Relaxed structures: Hf4ZnSnN2

In Hf4ZnSnN2, every N atom was replaced by C or O. Each began in the structure of Hf4ZnSnN2, and the atoms and the lattice relaxed within its symmetry.

Hf4ZnSnN2 (P-6m2), relaxed in vdW-DF3-opt2 (Quantum ESPRESSO):
{"group": "P-6m2", "cell": {"a": 3.24, "c": 14.039}, "sites": [["Hf", "2g", 0, 0, 0.3311], ["Hf", "2h", "1/3", "2/3", 0.1547], ["N", "2i", "2/3", "1/3", 0.2407], ["Sn", "1d", "1/3", "2/3", 0.5], ["Zn", "1a", 0, 0, 0]]}

Hf4ZnSnN2 (P-6m2), relaxed in r2SCAN (our DFT code):
{"group": "P-6m2", "cell": {"a": 3.242, "c": 14.105}, "sites": [["Hf", "2g", 0, 0, 0.3317], ["Hf", "2h", "1/3", "2/3", 0.1555], ["N", "2i", "2/3", "1/3", 0.2409], ["Sn", "1d", "1/3", "2/3", 0.5], ["Zn", "1a", 0, 0, 0]]}

Hf4ZnSnC2 (P-6m2), relaxed in vdW-DF3-opt2 (Quantum ESPRESSO):
{"group": "P-6m2", "cell": {"a": 3.292, "c": 14.22}, "sites": [["C", "2i", "2/3", "1/3", 0.2449], ["Hf", "2g", 0, 0, 0.3313], ["Hf", "2h", "1/3", "2/3", 0.1573], ["Sn", "1d", "1/3", "2/3", 0.5], ["Zn", "1a", 0, 0, 0]]}

Hf4ZnSnC2 (P-6m2), relaxed in r2SCAN (our DFT code):
{"group": "P-6m2", "cell": {"a": 3.298, "c": 14.285}, "sites": [["C", "2i", "2/3", "1/3", 0.2456], ["Hf", "2g", 0, 0, 0.3316], ["Hf", "2h", "1/3", "2/3", 0.1584], ["Sn", "1d", "1/3", "2/3", 0.5], ["Zn", "1a", 0, 0, 0]]}

Hf4ZnSnO2 (P-6m2), unstable to distortion according to a learned potential, relaxed in vdW-DF3-opt2 (Quantum ESPRESSO):
{"group": "P-6m2", "cell": {"a": 3.129, "c": 14.947}, "sites": [["Hf", "2g", 0, 0, 0.3383], ["Hf", "2h", "1/3", "2/3", 0.1478], ["O", "2i", "2/3", "1/3", 0.2421], ["Sn", "1d", "1/3", "2/3", 0.5], ["Zn", "1a", 0, 0, 0]]}

Hf4ZnSnO2 (P-6m2), unstable to distortion according to a learned potential, relaxed in r2SCAN (our DFT code) (doubtful: it relaxed to a cell whose proportions differ from the given one's by over 8%):
{"group": "P-6m2", "cell": {"a": 3.114, "c": 15.182}, "sites": [["Hf", "2g", 0, 0, 0.3398], ["Hf", "2h", "1/3", "2/3", 0.1473], ["O", "2i", "2/3", "1/3", 0.2431], ["Sn", "1d", "1/3", "2/3", 0.5], ["Zn", "1a", 0, 0, 0]]}
